Crystal record: Ta4NbSe4 (I4/m)

This crystal was derived from Nb5Se4 (I4/m) by replacing 80% of the Nb by Ta in an ordered pattern.

r2SCAN: meta-GGA DFT (VASP), gave the structure
PBEsol: plane-wave DFT (GPAW), relaxed for itself
PET-MAD-S 1.6: machine-learned potential, relaxed for itself

Computing times, on virtual CPUs of a shared Intel Xeon server
Method | k-points | One run
r2SCAN (VASP) | 10×10×10 | not given
r2SCAN (GPAW) | 10×10×10 | 9.6 min on 8 CPUs
PBEsol (GPAW) | 10×10×10 | 2.6 min on 8 CPUs
SCAN+rVV10 (VASP) | 10×10×10 | not given
PET-MAD-S 1.6 | n/a | under 1 s on 1 CPU
PBEsol+DMFT (w2dynamics) | 10×10×10 | not given
One run is the wall time to compute the 9-atom cell from scratch, at fixed geometry with those k-points, plus any analysis of its bands, orbitals and charges, which differs between methods. DMFT's k-points and times are for primitive cells, which can have fewer atoms, and one run covers its bands and all the iterations of its loop.

The density of states is a broadened average over interpolated bands, and can be 20% or more from the value at the Fermi level itself.

data_Ta4NbSe4
_symmetry_space_group_name_H-M 'I4/m'
_symmetry_Int_Tables_number 87
_cell_length_a 9.902
_cell_length_b 9.902
_cell_length_c 3.41
_cell_angle_alpha 90
_cell_angle_beta 90
_cell_angle_gamma 90
loop_
_atom_site_label
_atom_site_fract_x
_atom_site_fract_y
_atom_site_fract_z
Se1 0.0552 0.2852 0
Nb1 0 0 0
Ta1 0.3051 0.3697 0

At 0 K, PET-MAD-S 1.6 finds no imaginary vibration in a supercell of 36 atoms. Its r2SCAN energy of mixing from Nb5Se4 and Ta5Se4 in the I4/m structure is +20 meV/atom.

Method | Formation energy (eV/atom) | Volume per atom (Å³) | Bulk modulus (GPa) | Density of states within 0.4 eV of E_F (states/eV per atom)
r2SCAN | −0.570 | 18.58 | n/a | 0.48
PBEsol | −0.579 | 18.12 | n/a | 0.51
PET-MAD-S 1.6 | −0.608 | 18.39 | 127 | n/a

It has no band gap in r2SCAN, and the states at the Fermi level are mainly Ta d. Dynamical mean-field theory (PBEsol+DMFT in w2dynamics; U = 3 eV and J = 0.48 eV on Nb d; a static U of 3 eV on Se p) describes the paramagnet at 600 K. Such results depend on U and J, and some true Mott insulators stay metals. The paramagnet is a Fermi liquid. It has a mass enhancement of 1.0 and no large unscreened d moment.